Relaxed structures: Ba3ScTa2O9

In Ba3ScTa2O9, one O atom in 18 (next to 2 Ta) was replaced by H, N or F. All runs used one cell of 30 atoms, in which the atoms and the lattice relaxed.

Ba3ScTa2O9 (P-3m1), relaxed in vdW-DF2 (VASP):
{"group": "P-3m1", "cell": {"a": 5.949, "c": 7.288}, "sites": [["Ba", "1a", 0, 0, 0], ["Ba", "2d", "1/3", "2/3", 0.6632], ["O", "3e", 0, 0.5, 0], ["O", "6i", 0.1713, 0.3426, 0.3262], ["Sc", "1b", 0, 0, 0.5], ["Ta", "2d", "1/3", "2/3", 0.1694]]}

Ba3ScTa2O9 (P-3m1), relaxed in HSE06 (our DFT code):
{"group": "P-3m1", "cell": {"a": 5.802, "c": 7.106}, "sites": [["Ba", "1a", 0, 0, 0], ["Ba", "2d", "1/3", "2/3", 0.3368], ["O", "3e", 0, 0.5, 0], ["O", "6i", 0.1714, 0.3427, 0.674], ["Sc", "1b", 0, 0, 0.5], ["Ta", "2d", "1/3", "2/3", 0.8312]]}

H substituting for O (next to 2 Ta) in Ba3ScTa2O9 (P-3m1), 1 in 18, relaxed in r2SCAN (our DFT code):
{"group": "C2/m", "cell": {"a": 10.102, "b": 5.815, "c": 14.244, "beta": 90.0}, "sites": [["Ba", "2a", 0, 0, 0], ["Ba", "2c", 0, 0, 0.5], ["Ba", "4i", 0.1661, 0.5, 0.3332], ["Ba", "4i", 0.1682, 0.5, 0.8287], ["H", "2b", 0, 0.5, 0], ["O", "2d", 0, 0.5, 0.5], ["O", "4e", 0.25, 0.25, 0], ["O", "4f", 0.25, 0.25, 0.5], ["O", "4i", 0.1717, 0, 0.3356], ["O", "4i", 0.1718, 0, 0.8356], ["O", "8j", 0.0824, 0.2579, 0.1603], ["O", "8j", 0.0852, 0.2567, 0.6633], ["Sc", "4i", 0.0002, 0, 0.2513], ["Ta", "4i", 0.1664, 0.5, 0.5838], ["Ta", "4i", 0.1711, 0.5, 0.0861]]}

H substituting for O (next to 2 Ta) in Ba3ScTa2O9 (P-3m1), 1 in 18, relaxed in PBEsol (our DFT code):
{"group": "C2/m", "cell": {"a": 10.038, "b": 5.781, "c": 14.162, "beta": 90.06}, "sites": [["Ba", "2a", 0, 0, 0], ["Ba", "2c", 0, 0, 0.5], ["Ba", "4i", 0.1659, 0.5, 0.3333], ["Ba", "4i", 0.1684, 0.5, 0.8284], ["H", "2b", 0, 0.5, 0], ["O", "2d", 0, 0.5, 0.5], ["O", "4e", 0.25, 0.25, 0], ["O", "4f", 0.25, 0.25, 0.5], ["O", "4i", 0.1711, 0, 0.3351], ["O", "4i", 0.1722, 0, 0.8353], ["O", "8j", 0.0812, 0.2572, 0.1603], ["O", "8j", 0.0851, 0.2558, 0.6637], ["Sc", "4i", 0.0001, 0, 0.2512], ["Ta", "4i", 0.1665, 0.5, 0.5839], ["Ta", "4i", 0.1706, 0.5, 0.086]]}

H substituting for O (next to 2 Ta) in Ba3ScTa2O9 (P-3m1), 1 in 18, relaxed in vdW-DF2 (VASP):
{"group": "C2/m", "cell": {"a": 10.344, "b": 5.955, "c": 14.577, "beta": 90.03}, "sites": [["Ba", "2a", 0, 0, 0], ["Ba", "2c", 0, 0, 0.5], ["Ba", "4i", 0.1663, 0.5, 0.6663], ["Ba", "4i", 0.1676, 0.5, 0.172], ["H", "2b", 0, 0.5, 0], ["O", "2d", 0, 0.5, 0.5], ["O", "4e", 0.25, 0.25, 0], ["O", "4f", 0.25, 0.25, 0.5], ["O", "4i", 0.1714, 0, 0.1647], ["O", "4i", 0.172, 0, 0.6652], ["O", "8j", 0.0817, 0.2581, 0.8405], ["O", "8j", 0.0846, 0.2564, 0.3365], ["Sc", "4i", 0.0004, 0, 0.7484], ["Ta", "4i", 0.1662, 0.5, 0.4161], ["Ta", "4i", 0.1719, 0.5, 0.9132]]}

H substituting for O (next to 2 Ta) in Ba3ScTa2O9 (P-3m1), 1 in 18, relaxed in HSE06 (our DFT code):
{"group": "C2/m", "cell": {"a": 10.07, "b": 5.806, "c": 14.175, "beta": 90.02}, "sites": [["Ba", "2a", 0, 0, 0], ["Ba", "2c", 0, 0, 0.5], ["Ba", "4i", 0.1665, 0.5, 0.6691], ["Ba", "4i", 0.1685, 0.5, 0.1691], ["H", "2b", 0, 0.5, 0], ["O", "2d", 0, 0.5, 0.5], ["O", "4e", 0.25, 0.25, 0], ["O", "4f", 0.25, 0.25, 0.5], ["O", "4i", 0.1711, 0, 0.6633], ["O", "4i", 0.172, 0, 0.1646], ["O", "8j", 0.0833, 0.256, 0.8391], ["O", "8j", 0.0856, 0.2572, 0.3371], ["Sc", "4i", 0.0005, 0, 0.25], ["Ta", "4i", 0.1665, 0.5, 0.4157], ["Ta", "4i", 0.1684, 0.5, 0.9159]]}

N substituting for O (next to 2 Ta) in Ba3ScTa2O9 (P-3m1), 1 in 18, relaxed in r2SCAN (our DFT code):
{"group": "C2/m", "cell": {"a": 10.086, "b": 5.812, "c": 14.254, "beta": 90.14}, "sites": [["Ba", "2a", 0, 0, 0], ["Ba", "2c", 0, 0, 0.5], ["Ba", "4i", 0.1675, 0.5, 0.671], ["Ba", "4i", 0.1679, 0.5, 0.1663], ["N", "2b", 0, 0.5, 0], ["O", "2d", 0, 0.5, 0.5], ["O", "4e", 0.25, 0.25, 0], ["O", "4f", 0.25, 0.25, 0.5], ["O", "4i", 0.1682, 0, 0.164], ["O", "4i", 0.1719, 0, 0.6607], ["O", "8j", 0.0854, 0.2576, 0.3382], ["O", "8j", 0.0893, 0.2567, 0.8344], ["Sc", "4i", 0.0017, 0, 0.2479], ["Ta", "4i", 0.1601, 0.5, 0.9186], ["Ta", "4i", 0.1668, 0.5, 0.4149]]}

N substituting for O (next to 2 Ta) in Ba3ScTa2O9 (P-3m1), 1 in 18, relaxed in PBEsol (our DFT code):
{"group": "C2/m", "cell": {"a": 10.033, "b": 5.779, "c": 14.177, "beta": 90.18}, "sites": [["Ba", "2a", 0, 0, 0], ["Ba", "2c", 0, 0, 0.5], ["Ba", "4i", 0.1674, 0.5, 0.166], ["Ba", "4i", 0.1677, 0.5, 0.6712], ["N", "2b", 0, 0.5, 0], ["O", "2d", 0, 0.5, 0.5], ["O", "4e", 0.25, 0.25, 0], ["O", "4f", 0.25, 0.25, 0.5], ["O", "4i", 0.1674, 0, 0.164], ["O", "4i", 0.1711, 0, 0.6609], ["O", "8j", 0.0851, 0.2565, 0.3378], ["O", "8j", 0.0897, 0.2559, 0.8339], ["Sc", "4i", 0.0013, 0, 0.2482], ["Ta", "4i", 0.1607, 0.5, 0.9183], ["Ta", "4i", 0.1668, 0.5, 0.4149]]}

N substituting for O (next to 2 Ta) in Ba3ScTa2O9 (P-3m1), 1 in 18, relaxed in vdW-DF2 (VASP):
{"group": "C2/m", "cell": {"a": 10.315, "b": 5.947, "c": 14.581, "beta": 90.13}, "sites": [["Ba", "2a", 0, 0, 0], ["Ba", "2c", 0, 0, 0.5], ["Ba", "4i", 0.167, 0.5, 0.671], ["Ba", "4i", 0.1692, 0.5, 0.1669], ["N", "2b", 0, 0.5, 0], ["O", "2d", 0, 0.5, 0.5], ["O", "4e", 0.25, 0.25, 0], ["O", "4f", 0.25, 0.25, 0.5], ["O", "4i", 0.168, 0, 0.1644], ["O", "4i", 0.1719, 0, 0.6609], ["O", "8j", 0.0854, 0.2576, 0.3381], ["O", "8j", 0.0888, 0.2565, 0.8346], ["Sc", "4i", 0.0026, 0, 0.2476], ["Ta", "4i", 0.1591, 0.5, 0.9189], ["Ta", "4i", 0.167, 0.5, 0.4148]]}

N substituting for O (next to 2 Ta) in Ba3ScTa2O9 (P-3m1), 1 in 18, relaxed in HSE06 (our DFT code):
{"group": "C2/m", "cell": {"a": 10.066, "b": 5.8, "c": 14.223, "beta": 90.16}, "sites": [["Ba", "2a", 0, 0, 0], ["Ba", "2c", 0, 0, 0.5], ["Ba", "4i", 0.1676, 0.5, 0.1657], ["Ba", "4i", 0.1677, 0.5, 0.6712], ["N", "2b", 0, 0.5, 0], ["O", "2d", 0, 0.5, 0.5], ["O", "4e", 0.25, 0.25, 0], ["O", "4f", 0.25, 0.25, 0.5], ["O", "4i", 0.1682, 0, 0.1642], ["O", "4i", 0.172, 0, 0.6606], ["O", "8j", 0.0853, 0.2577, 0.3383], ["O", "8j", 0.0895, 0.2566, 0.8344], ["Sc", "4i", 0.0016, 0, 0.2479], ["Ta", "4i", 0.1602, 0.5, 0.9186], ["Ta", "4i", 0.1669, 0.5, 0.4149]]}

F substituting for O (next to 2 Ta) in Ba3ScTa2O9 (P-3m1), 1 in 18, relaxed in r2SCAN (our DFT code):
{"group": "C2/m", "cell": {"a": 10.141, "b": 5.815, "c": 14.285, "beta": 90.52}, "sites": [["Ba", "2a", 0, 0, 0], ["Ba", "2c", 0, 0, 0.5], ["Ba", "4i", 0.1637, 0.5, 0.1745], ["Ba", "4i", 0.1679, 0.5, 0.6644], ["F", "2b", 0, 0.5, 0], ["O", "2d", 0, 0.5, 0.5], ["O", "4e", 0.25, 0.25, 0], ["O", "4f", 0.25, 0.25, 0.5], ["O", "4i", 0.1656, 0, 0.1641], ["O", "4i", 0.1746, 0, 0.6647], ["O", "8j", 0.083, 0.2564, 0.3368], ["O", "8j", 0.0867, 0.2585, 0.8388], ["Sc", "4i", 0.0049, 0, 0.7477], ["Ta", "4i", 0.165, 0.5, 0.4167], ["Ta", "4i", 0.1798, 0.5, 0.9105]]}

F substituting for O (next to 2 Ta) in Ba3ScTa2O9 (P-3m1), 1 in 18, relaxed in PBEsol (our DFT code):
{"group": "C2/m", "cell": {"a": 10.078, "b": 5.782, "c": 14.204, "beta": 90.49}, "sites": [["Ba", "2a", 0, 0, 0], ["Ba", "2c", 0, 0, 0.5], ["Ba", "4i", 0.164, 0.5, 0.1753], ["Ba", "4i", 0.1677, 0.5, 0.6642], ["F", "2b", 0, 0.5, 0], ["O", "2d", 0, 0.5, 0.5], ["O", "4e", 0.25, 0.25, 0], ["O", "4f", 0.25, 0.25, 0.5], ["O", "4i", 0.1653, 0, 0.1644], ["O", "4i", 0.1741, 0, 0.6652], ["O", "8j", 0.0827, 0.2556, 0.3365], ["O", "8j", 0.086, 0.2577, 0.8387], ["Sc", "4i", 0.0047, 0, 0.7478], ["Ta", "4i", 0.1651, 0.5, 0.4167], ["Ta", "4i", 0.1794, 0.5, 0.9105]]}

F substituting for O (next to 2 Ta) in Ba3ScTa2O9 (P-3m1), 1 in 18, relaxed in vdW-DF2 (VASP):
{"group": "C2/m", "cell": {"a": 10.389, "b": 5.95, "c": 14.625, "beta": 90.59}, "sites": [["Ba", "2a", 0, 0, 0], ["Ba", "2c", 0, 0, 0.5], ["Ba", "4i", 0.1627, 0.5, 0.1742], ["Ba", "4i", 0.1683, 0.5, 0.6643], ["F", "2b", 0, 0.5, 0], ["O", "2d", 0, 0.5, 0.5], ["O", "4e", 0.25, 0.25, 0], ["O", "4f", 0.25, 0.25, 0.5], ["O", "4i", 0.1649, 0, 0.164], ["O", "4i", 0.1748, 0, 0.665], ["O", "8j", 0.0825, 0.2561, 0.3367], ["O", "8j", 0.0872, 0.2586, 0.8387], ["Sc", "4i", 0.0054, 0, 0.7475], ["Ta", "4i", 0.1649, 0.5, 0.4164], ["Ta", "4i", 0.1803, 0.5, 0.9099]]}

F substituting for O (next to 2 Ta) in Ba3ScTa2O9 (P-3m1), 1 in 18, relaxed in HSE06 (our DFT code):
{"group": "C2/m", "cell": {"a": 10.126, "b": 5.804, "c": 14.251, "beta": 90.6}, "sites": [["Ba", "2a", 0, 0, 0], ["Ba", "2c", 0, 0, 0.5], ["Ba", "4i", 0.1636, 0.5, 0.1757], ["Ba", "4i", 0.1678, 0.5, 0.6635], ["F", "2b", 0, 0.5, 0], ["O", "2d", 0, 0.5, 0.5], ["O", "4e", 0.25, 0.25, 0], ["O", "4f", 0.25, 0.25, 0.5], ["O", "4i", 0.1654, 0, 0.1637], ["O", "4i", 0.1744, 0, 0.665], ["O", "8j", 0.0829, 0.256, 0.3368], ["O", "8j", 0.0869, 0.2589, 0.8388], ["Sc", "4i", 0.0058, 0, 0.7473], ["Ta", "4i", 0.1647, 0.5, 0.4171], ["Ta", "4i", 0.1806, 0.5, 0.9104]]}
